BaZrIr4 (F-43m)

This crystal was derived from SrZrIr4 (F-43m; itself made from TbCo2 by substitution) by replacing Sr by Ba.

How was it computed?
We optimised the atoms and lattice with plane-wave PBEsol in GPAW, keeping the symmetry. For comparison we relaxed it with the machine-learned potential PET-MAD-S 1.6.

Computing times, on virtual CPUs of a shared server
Method | k-points | One run
PBEsol (GPAW) | 9×9×9 | 1.8 min on 4 CPUs
PET-MAD-S 1.6 | n/a | under 1 s on 1 CPU
One run is the wall time to compute the 6-atom cell from scratch, at fixed geometry with those k-points, plus any analysis of its bands, orbitals and charges, which differs between methods.

A machine-learned potential finds that this structure, once disturbed, distorts and gains at least 6 meV per atom. The density of states is a broadened average over interpolated bands, and can be 20% or more from the value at the Fermi level itself. The orbitals' densities at the program's own Fermi level add up to more than the PBEsol density of states. Two such values in three are over 10% too low, and some by half.

What does the calculation predict?
Property | Method and value
Formation energy (eV/atom) | PBEsol gives −0.165, PET-MAD-S 1.6 gives −0.263
Volume per atom (Å³) | PBEsol gives 18.02, PET-MAD-S 1.6 gives 18.41
Bulk modulus (GPa) | PET-MAD-S 1.6 gives 172
Density of states at E_F (states/eV per atom) | PBEsol gives 0.60

It has no band gap in PBEsol, and the states at the Fermi level are mainly Ir d. Local-orbital BLYP in the program SIESTA disagrees on the volume per atom, giving 19.83 Å³.

What is known of its stability?
At 0 K, PET-MAD-S 1.6 finds it unstable, with imaginary vibration in a supercell of 48 atoms (down to 53i cm⁻¹).

Where are the atoms?
The crystal is cubic (F-43m). Its primitive cell in extended XYZ format, in Å:
6
Lattice="-4.3662 -1.5437 2.6737 -4.3662 3.0874 0 -4.3662 -1.5437 -2.6737" pbc="T T T"
Ba 0 0 0
Zr -3.275 0 0
Ir -6.006 0.768 -1.33
Ir -6.006 0.768 1.33
Ir -6.006 -1.536 0
Ir -8.179 0 0